Monoclinic Li2HgSnS3Te from first principles

Li2HgSnS3Te was modelled from Ag2HgSnS3Te (Cm) by replacing Ag by Li.

Structure relaxed by PBEsol in the program VASP. Relaxed separately: the hybrid HSE06 (VASP) and the machine-learned potential PET-OMAD-S+D3(BJ).

Computing times, on virtual CPUs of a shared Intel Xeon server
Method | k-points | One run
PBEsol (VASP) | 5×5×4 | not given
r2SCAN (GPAW) | 5×5×4 | 6.9 min on 8 CPUs
HSE06 (VASP) | 3×3×2 | not given
PET-OMAD-S+D3(BJ) | n/a | under 1 s on 1 CPU
One run is the wall time to compute the 8-atom cell from scratch, at fixed geometry with those k-points, plus any analysis of its bands, orbitals and charges, which differs between methods. Semilocal runs correct the energies, forces and stresses of HSE06 (VASP) for a coarse k-mesh, and a single run's time leaves them out.

Spin-orbit coupling is left out of the properties listed below, though the crystal holds Hg and Te. The formation energy's elemental references include the S8 molecule. The HSE06 k-mesh is coarse, which can put its gap about 0.1 eV off.

{"space_group": "Cm (No. 8)", "abc_angstrom": [8.346, 8.111, 7.075], "angles": [90, 125.52, 90], "sites": [["S", "2a", 0.1397, 0, 0.284], ["S", "4b", 0.1458, 0.2362, 0.791], ["Li", "4b", 0.4957, 0.285, 0.9961], ["Sn", "2a", 0.0292, 0, 0.5312], ["Te", "2a", 0.6278, 0, 0.2347], ["Hg", "2a", 0.518, 0, 0.5361]]}

Property | Method and value
Band gap (eV) | PBEsol gives 0.85, HSE06 gives 1.86
Formation energy (eV/atom) | PBEsol gives −0.662, HSE06 gives −0.748, PET-OMAD-S+D3(BJ) gives −0.727
Volume per atom (Å³) | PBEsol gives 24.36, HSE06 gives 24.95, PET-OMAD-S+D3(BJ) gives 23.15
Bulk modulus (GPa) | PBEsol gives 36, PET-OMAD-S+D3(BJ) gives 40
Harmonic-mean electron mass (m_e) | HSE06 gives 0.204

In PBEsol the gap is nearly direct; the valence edge is mainly Te p and S p.

At 0 K, PBEsol finds no imaginary vibration at the zone centre.